Relaxed structures: Rb

The crystal structure of Rb was changed from bcc to I41/amd, I4/mmm or hcp. The composition was held, and the atoms and the lattice relaxed within each structure's symmetry.

Rb (Im-3m), relaxed in PBEsol+D3 (GPAW):
{"group": "Im-3m", "cell": {"a": 5.499}, "sites": [["Rb", "2a", 0, 0, 0]]}

Rb (Im-3m), relaxed in r2SCAN+rVV10 (VASP):
{"group": "Im-3m", "cell": {"a": 5.678}, "sites": [["Rb", "2a", 0, 0, 0]]}

Rb (Im-3m), relaxed in vdW-DF (SIESTA):
{"group": "Im-3m", "cell": {"a": 5.326}, "sites": [["Rb", "2a", 0, 0, 0]]}

Rb (I41/amd), unstable to distortion according to a learned potential, relaxed in PBEsol (VASP):
{"group": "I4_1/amd", "origin": 2, "cell": {"a": 4.641, "c": 16.779}, "sites": [["Rb", "4b", 0, 0.25, 0.375]]}

Rb (I41/amd), unstable to distortion according to a learned potential, relaxed in LDA (Quantum ESPRESSO):
{"group": "I4_1/amd", "origin": 2, "cell": {"a": 4.495, "c": 16.183}, "sites": [["Rb", "4b", 0, 0.25, 0.375]]}

Rb (I41/amd), unstable to distortion according to a learned potential, relaxed in vdW-DF (SIESTA):
{"group": "I4_1/amd", "origin": 2, "cell": {"a": 4.372, "c": 15.915}, "sites": [["Rb", "4a", 0, 0.25, 0.875]]}

Rb (I4/mmm), relaxed in LDA (Quantum ESPRESSO):
{"group": "I4/mmm", "cell": {"a": 5.467, "c": 5.184}, "sites": [["Rb", "2a", 0, 0, 0]]}

Rb (P63/mmc), relaxed in LDA (Quantum ESPRESSO):
{"group": "P6_3/mmc", "cell": {"a": 4.838, "c": 7.714}, "sites": [["Rb", "2c", "1/3", "2/3", 0.25]]}

Rb (P63/mmc), relaxed in r2SCAN+rVV10 (VASP):
{"group": "P6_3/mmc", "cell": {"a": 5.101, "c": 8.221}, "sites": [["Rb", "2c", "1/3", "2/3", 0.25]]}

Rb (P63/mmc), relaxed in vdW-DF (SIESTA):
{"group": "P6_3/mmc", "cell": {"a": 4.787, "c": 7.752}, "sites": [["Rb", "2c", "1/3", "2/3", 0.25]]}
